Relaxed structures: Ti2Mo

Films of Ti2Mo with (001) faces were cut to different thicknesses. Each has the bulk's composition, and bare surfaces. The in-plane lattice was held at the bulk's, and all atoms relaxed.

The (001) surface of Ti2Mo (I4/mmm), 4.7 Å film, relaxed in r2SCAN:
3
Lattice="3.2168 0 0 0 3.2168 0 0 0 15.8863" pbc="T T F"
Ti 0 0 6.543
Mo 1.608 1.608 7.943
Ti 0 0 9.344

The (001) surface of Ti2Mo (I4/mmm), 4.7 Å film, relaxed in PBEsol:
3
Lattice="3.181 0 0 0 3.181 0 0 0 15.8863" pbc="T T F"
Ti 0 0 6.548
Mo 1.591 1.591 7.943
Ti 0 0 9.339

The (001) surface of Ti2Mo (I4/mmm), 9.4 Å film, relaxed in r2SCAN:
6
Lattice="3.2168 0 0 0 3.2168 0 0 0 20.6009" pbc="T T F"
Ti 0 0 6.536
Mo 1.608 1.608 7.888
Ti 0 0 9.384
Ti 1.608 1.608 11.217
Mo 0 0 12.713
Ti 1.608 1.608 14.064

The (001) surface of Ti2Mo (I4/mmm), 9.4 Å film, relaxed in PBEsol:
6
Lattice="3.181 0 0 0 3.181 0 0 0 20.6009" pbc="T T F"
Ti 0 0 6.569
Mo 1.591 1.591 7.922
Ti 0 0 9.408
Ti 1.591 1.591 11.193
Mo 0 0 12.679
Ti 1.591 1.591 14.032

The (001) surface of Ti2Mo (I4/mmm), 14.1 Å film, relaxed in r2SCAN:
9
Lattice="3.2168 0 0 0 3.2168 0 0 0 25.3154" pbc="T T F"
Ti 0 0 6.513
Mo 1.608 1.608 7.874
Ti 0 0 9.368
Ti 1.608 1.608 11.218
Mo 0 0 12.658
Ti 1.608 1.608 14.097
Ti 0 0 15.947
Mo 1.608 1.608 17.441
Ti 0 0 18.803

The (001) surface of Ti2Mo (I4/mmm), 14.1 Å film, relaxed in PBEsol:
9
Lattice="3.181 0 0 0 3.181 0 0 0 25.3154" pbc="T T F"
Ti 0 0 6.575
Mo 1.591 1.591 7.934
Ti 0 0 9.417
Ti 1.591 1.591 11.212
Mo 0 0 12.658
Ti 1.591 1.591 14.103
Ti 0 0 15.898
Mo 1.591 1.591 17.382
Ti 0 0 18.74

The (001) surface of Ti2Mo (I4/mmm), 18.9 Å film, relaxed in r2SCAN:
12
Lattice="3.2168 0 0 0 3.2168 0 0 0 30.03" pbc="T T F"
Ti 0 0 6.487
Mo 1.608 1.608 7.848
Ti 0 0 9.339
Ti 1.608 1.608 11.186
Mo 0 0 12.644
Ti 1.608 1.608 14.071
Ti 0 0 15.959
Mo 1.608 1.608 17.386
Ti 0 0 18.844
Ti 1.608 1.608 20.691
Mo 0 0 22.182
Ti 1.608 1.608 23.543

The (001) surface of Ti2Mo (I4/mmm), 18.9 Å film, relaxed in PBEsol:
12
Lattice="3.181 0 0 0 3.181 0 0 0 30.03" pbc="T T F"
Ti 0 0 6.57
Mo 1.591 1.591 7.93
Ti 0 0 9.411
Ti 1.591 1.591 11.208
Mo 0 0 12.669
Ti 1.591 1.591 14.098
Ti 0 0 15.932
Mo 1.591 1.591 17.361
Ti 0 0 18.822
Ti 1.591 1.591 20.619
Mo 0 0 22.1
Ti 1.591 1.591 23.46
